Relaxed structures: KMnF3

In KMnF3, one Mn atom in 8 was replaced by Fe or Cu. All runs used one cell of 40 atoms, in which the atoms and the lattice relaxed.

KMnF3 (I4/mcm), spin-polarized, relaxed in r2SCAN:
{"group": "I4/mcm", "cell": {"a": 5.873, "c": 8.396}, "sites": [["F", "4a", 0, 0, 0.25], ["F", "8h", 0.2182, 0.2818, 0.5], ["K", "4b", 0, 0.5, 0.25], ["Mn", "4c", 0, 0, 0]]}

KMnF3 (I4/mcm), spin-polarized, relaxed in PBEsol:
{"group": "I4/mcm", "cell": {"a": 5.854, "c": 8.37}, "sites": [["F", "4a", 0, 0, 0.25], ["F", "8h", 0.2175, 0.2825, 0.5], ["K", "4b", 0, 0.5, 0.25], ["Mn", "4c", 0, 0, 0]]}

KMnF3 (I4/mcm), spin-polarized, relaxed in r2SCAN+rVV10:
{"group": "I4/mcm", "cell": {"a": 5.836, "c": 8.368}, "sites": [["F", "4a", 0, 0, 0.25], ["F", "8h", 0.2149, 0.2851, 0.5], ["K", "4b", 0, 0.5, 0.25], ["Mn", "4c", 0, 0, 0]]}

KMnF3 (I4/mcm), spin-polarized, relaxed in HISS:
{"group": "I4/mcm", "cell": {"a": 5.9, "c": 8.435}, "sites": [["F", "4a", 0, 0, 0.25], ["F", "8h", 0.2159, 0.2841, 0.5], ["K", "4b", 0, 0.5, 0.25], ["Mn", "4c", 0, 0, 0]]}

Fe substituting for Mn in KMnF3 (I4/mcm), 1 in 8, spin-polarized, relaxed in r2SCAN:
{"group": "I4/m", "cell": {"a": 8.284, "c": 16.774}, "sites": [["F", "4e", 0, 0, 0.1248], ["F", "4e", 0, 0, 0.3751], ["F", "8g", 0, 0.5, 0.1246], ["F", "8h", 0.023, 0.7537, 0], ["F", "8h", 0.0252, 0.7493, 0.5], ["F", "16i", 0.035, 0.2502, 0.25], ["Fe", "2a", 0, 0, 0], ["K", "16i", 0.2483, 0.7516, 0.1241], ["Mn", "2b", 0, 0, 0.5], ["Mn", "4c", 0, 0.5, 0], ["Mn", "4d", 0, 0.5, 0.25], ["Mn", "4e", 0, 0, 0.2499]]}

Fe substituting for Mn in KMnF3 (I4/mcm), 1 in 8, spin-polarized, relaxed in PBEsol:
{"group": "I4/m", "cell": {"a": 8.256, "c": 16.724}, "sites": [["F", "4e", 0, 0, 0.1251], ["F", "4e", 0, 0, 0.3751], ["F", "8g", 0, 0.5, 0.1246], ["F", "8h", 0.0247, 0.7533, 0], ["F", "8h", 0.0269, 0.7492, 0.5], ["F", "16i", 0.0351, 0.2502, 0.2501], ["Fe", "2a", 0, 0, 0], ["K", "16i", 0.248, 0.752, 0.1242], ["Mn", "2b", 0, 0, 0.5], ["Mn", "4c", 0, 0.5, 0], ["Mn", "4d", 0, 0.5, 0.25], ["Mn", "4e", 0, 0, 0.25]]}

Fe substituting for Mn in KMnF3 (I4/mcm), 1 in 8, spin-polarized, relaxed in r2SCAN+rVV10:
{"group": "I4/m", "cell": {"a": 8.233, "c": 16.715}, "sites": [["F", "4e", 0, 0, 0.1247], ["F", "4e", 0, 0, 0.3751], ["F", "8g", 0, 0.5, 0.1247], ["F", "8h", 0.0256, 0.7536, 0], ["F", "8h", 0.0282, 0.7494, 0.5], ["F", "16i", 0.0384, 0.2501, 0.2501], ["Fe", "2a", 0, 0, 0], ["K", "16i", 0.2484, 0.7515, 0.124], ["Mn", "2b", 0, 0, 0.5], ["Mn", "4c", 0, 0.5, 0], ["Mn", "4d", 0, 0.5, 0.25], ["Mn", "4e", 0, 0, 0.2499]]}

Cu substituting for Mn in KMnF3 (I4/mcm), 1 in 8, spin-polarized, relaxed in r2SCAN:
{"group": "I4/m", "cell": {"a": 8.316, "c": 16.534}, "sites": [["Cu", "2a", 0, 0, 0], ["F", "4e", 0, 0, 0.119], ["F", "4e", 0, 0, 0.3729], ["F", "8g", 0, 0.5, 0.1251], ["F", "8h", 0.0077, 0.7462, 0], ["F", "8h", 0.0089, 0.7503, 0.5], ["F", "16i", 0.0309, 0.2487, 0.2473], ["K", "16i", 0.2463, 0.7514, 0.1216], ["Mn", "2b", 0, 0, 0.5], ["Mn", "4c", 0, 0.5, 0], ["Mn", "4d", 0, 0.5, 0.25], ["Mn", "4e", 0, 0, 0.2472]]}

Cu substituting for Mn in KMnF3 (I4/mcm), 1 in 8, spin-polarized, relaxed in PBEsol:
{"group": "I4/m", "cell": {"a": 8.269, "c": 16.548}, "sites": [["Cu", "2a", 0, 0, 0], ["F", "4e", 0, 0, 0.1245], ["F", "4e", 0, 0, 0.3735], ["F", "8g", 0, 0.5, 0.1248], ["F", "8h", 0.0111, 0.743, 0], ["F", "8h", 0.0135, 0.7498, 0.5], ["F", "16i", 0.0341, 0.2493, 0.2492], ["K", "16i", 0.2447, 0.7539, 0.1219], ["Mn", "2b", 0, 0, 0.5], ["Mn", "4c", 0, 0.5, 0], ["Mn", "4d", 0, 0.5, 0.25], ["Mn", "4e", 0, 0, 0.2491]]}

Cu substituting for Mn in KMnF3 (I4/mcm), 1 in 8, spin-polarized, relaxed in r2SCAN+rVV10:
{"group": "I4/m", "cell": {"a": 8.267, "c": 16.473}, "sites": [["Cu", "2a", 0, 0, 0], ["F", "4e", 0, 0, 0.1194], ["F", "4e", 0, 0, 0.373], ["F", "8g", 0, 0.5, 0.1251], ["F", "8h", 0.0081, 0.7466, 0], ["F", "8h", 0.0096, 0.7503, 0.5], ["F", "16i", 0.0347, 0.2488, 0.2475], ["K", "16i", 0.2464, 0.7512, 0.1214], ["Mn", "2b", 0, 0, 0.5], ["Mn", "4c", 0, 0.5, 0], ["Mn", "4d", 0, 0.5, 0.25], ["Mn", "4e", 0, 0, 0.2472]]}

Cu substituting for Mn in KMnF3 (I4/mcm), 1 in 8, spin-polarized, relaxed in HISS:
{"group": "I4/m", "cell": {"a": 8.355, "c": 16.648}, "sites": [["Cu", "2a", 0, 0, 0], ["F", "4e", 0, 0, 0.1152], ["F", "4e", 0, 0, 0.3734], ["F", "8g", 0, 0.5, 0.1253], ["F", "8h", 0.0143, 0.7509, 0], ["F", "8h", 0.0153, 0.7504, 0.5], ["F", "16i", 0.0327, 0.2487, 0.2464], ["K", "16i", 0.2471, 0.7503, 0.122], ["Mn", "2b", 0, 0, 0.5], ["Mn", "4c", 0, 0.5, 0], ["Mn", "4d", 0, 0.5, 0.25], ["Mn", "4e", 0, 0, 0.2472]]}
